Relaxed structures: Sc2S3

A uniaxial stress strained Sc2S3 along [001]. Positive strain is tensile. The atoms and the rest of the lattice relaxed, so that the only stress is the imposed one.

Sc2S3 (Fddd), -1.6% uniaxial strain along [001], relaxed in HSE06:
{"group": "Fddd", "origin": 2, "cell": {"a": 7.462, "b": 10.429, "c": 21.735}, "sites": [["S", "16e", 0.1151, 0.375, 0.875], ["S", "32h", 0.1158, 0.3699, 0.7057], ["Sc", "16g", 0.125, 0.125, 0.3721], ["Sc", "16g", 0.125, 0.125, 0.5415]]}

Sc2S3 (Fddd), -1.6% uniaxial strain along [001], relaxed in PBEsol:
{"group": "Fddd", "origin": 2, "cell": {"a": 7.369, "b": 10.29, "c": 21.479}, "sites": [["S", "16e", 0.1188, 0.375, 0.375], ["S", "32h", 0.1183, 0.372, 0.2066], ["Sc", "16g", 0.125, 0.125, 0.0414], ["Sc", "16g", 0.125, 0.125, 0.3775]]}

Sc2S3 (Fddd), -1.6% uniaxial strain along [001], relaxed in r2SCAN:
{"group": "Fddd", "origin": 2, "cell": {"a": 7.459, "b": 10.434, "c": 21.76}, "sites": [["S", "16e", 0.1159, 0.375, 0.875], ["S", "32h", 0.1166, 0.3703, 0.7059], ["Sc", "16g", 0.125, 0.125, 0.3722], ["Sc", "16g", 0.125, 0.125, 0.5413]]}

Sc2S3 (Fddd), -0.8% uniaxial strain along [001], relaxed in HSE06:
{"group": "Fddd", "origin": 2, "cell": {"a": 7.439, "b": 10.421, "c": 21.912}, "sites": [["S", "16e", 0.1149, 0.375, 0.375], ["S", "32h", 0.1158, 0.3699, 0.2055], ["Sc", "16g", 0.125, 0.125, 0.0415], ["Sc", "16g", 0.125, 0.125, 0.3777]]}

Sc2S3 (Fddd), -0.8% uniaxial strain along [001], relaxed in PBEsol:
{"group": "Fddd", "origin": 2, "cell": {"a": 7.344, "b": 10.284, "c": 21.654}, "sites": [["S", "16e", 0.1185, 0.375, 0.375], ["S", "32h", 0.1183, 0.372, 0.2064], ["Sc", "16g", 0.125, 0.125, 0.0414], ["Sc", "16g", 0.125, 0.125, 0.3773]]}

Sc2S3 (Fddd), -0.8% uniaxial strain along [001], relaxed in r2SCAN:
{"group": "Fddd", "origin": 2, "cell": {"a": 7.436, "b": 10.427, "c": 21.937}, "sites": [["S", "16e", 0.1156, 0.375, 0.375], ["S", "32h", 0.1166, 0.3703, 0.2058], ["Sc", "16g", 0.125, 0.125, 0.0414], ["Sc", "16g", 0.125, 0.125, 0.3776]]}

Sc2S3 (Fddd), +0.8% uniaxial strain along [001], relaxed in HSE06:
{"group": "Fddd", "origin": 2, "cell": {"a": 7.396, "b": 10.405, "c": 22.265}, "sites": [["S", "16e", 0.1143, 0.375, 0.375], ["S", "32h", 0.1158, 0.3698, 0.2052], ["Sc", "16g", 0.125, 0.125, 0.0416], ["Sc", "16g", 0.125, 0.125, 0.3773]]}

Sc2S3 (Fddd), +0.8% uniaxial strain along [001], relaxed in PBEsol:
{"group": "Fddd", "origin": 2, "cell": {"a": 7.297, "b": 10.271, "c": 22.003}, "sites": [["S", "16e", 0.1179, 0.375, 0.875], ["S", "32h", 0.1183, 0.3719, 0.7061], ["Sc", "16g", 0.125, 0.125, 0.373], ["Sc", "16g", 0.125, 0.125, 0.5414]]}

Sc2S3 (Fddd), +0.8% uniaxial strain along [001], relaxed in r2SCAN:
{"group": "Fddd", "origin": 2, "cell": {"a": 7.392, "b": 10.41, "c": 22.291}, "sites": [["S", "16e", 0.1151, 0.375, 0.375], ["S", "32h", 0.1165, 0.3702, 0.2054], ["Sc", "16g", 0.125, 0.125, 0.0414], ["Sc", "16g", 0.125, 0.125, 0.3773]]}

Sc2S3 (Fddd), +1.6% uniaxial strain along [001], relaxed in HSE06:
{"group": "Fddd", "origin": 2, "cell": {"a": 7.376, "b": 10.396, "c": 22.442}, "sites": [["S", "16e", 0.114, 0.375, 0.875], ["S", "32h", 0.1157, 0.3697, 0.705], ["Sc", "16g", 0.125, 0.125, 0.3728], ["Sc", "16g", 0.125, 0.125, 0.5417]]}

Sc2S3 (Fddd), +1.6% uniaxial strain along [001], relaxed in PBEsol:
{"group": "Fddd", "origin": 2, "cell": {"a": 7.275, "b": 10.263, "c": 22.177}, "sites": [["S", "16e", 0.1176, 0.375, 0.875], ["S", "32h", 0.1182, 0.3719, 0.7059], ["Sc", "16g", 0.125, 0.125, 0.3731], ["Sc", "16g", 0.125, 0.125, 0.5414]]}

Sc2S3 (Fddd), +1.6% uniaxial strain along [001], relaxed in r2SCAN:
{"group": "Fddd", "origin": 2, "cell": {"a": 7.372, "b": 10.401, "c": 22.468}, "sites": [["S", "16e", 0.1148, 0.375, 0.875], ["S", "32h", 0.1165, 0.3702, 0.7052], ["Sc", "16g", 0.125, 0.125, 0.3729], ["Sc", "16g", 0.125, 0.125, 0.5415]]}

Sc2S3 (Fddd), +1.6% uniaxial strain along [001], other dimensions held, relaxed in HSE06:
{"group": "Fddd", "origin": 2, "cell": {"a": 7.417, "b": 10.414, "c": 22.442}, "sites": [["S", "16e", 0.113, 0.375, 0.875], ["S", "32h", 0.115, 0.3695, 0.7048], ["Sc", "16g", 0.125, 0.125, 0.3727], ["Sc", "16g", 0.125, 0.125, 0.5416]]}

Sc2S3 (Fddd), +1.6% uniaxial strain along [001], other dimensions held, relaxed in PBEsol:
{"group": "Fddd", "origin": 2, "cell": {"a": 7.32, "b": 10.278, "c": 22.177}, "sites": [["S", "16e", 0.1163, 0.375, 0.375], ["S", "32h", 0.1173, 0.3717, 0.2057], ["Sc", "16g", 0.125, 0.125, 0.0413], ["Sc", "16g", 0.125, 0.125, 0.3771]]}

Sc2S3 (Fddd), +1.6% uniaxial strain along [001], other dimensions held, relaxed in r2SCAN:
{"group": "Fddd", "origin": 2, "cell": {"a": 7.414, "b": 10.419, "c": 22.468}, "sites": [["S", "16e", 0.1137, 0.375, 0.875], ["S", "32h", 0.1158, 0.37, 0.7051], ["Sc", "16g", 0.125, 0.125, 0.3727], ["Sc", "16g", 0.125, 0.125, 0.5414]]}
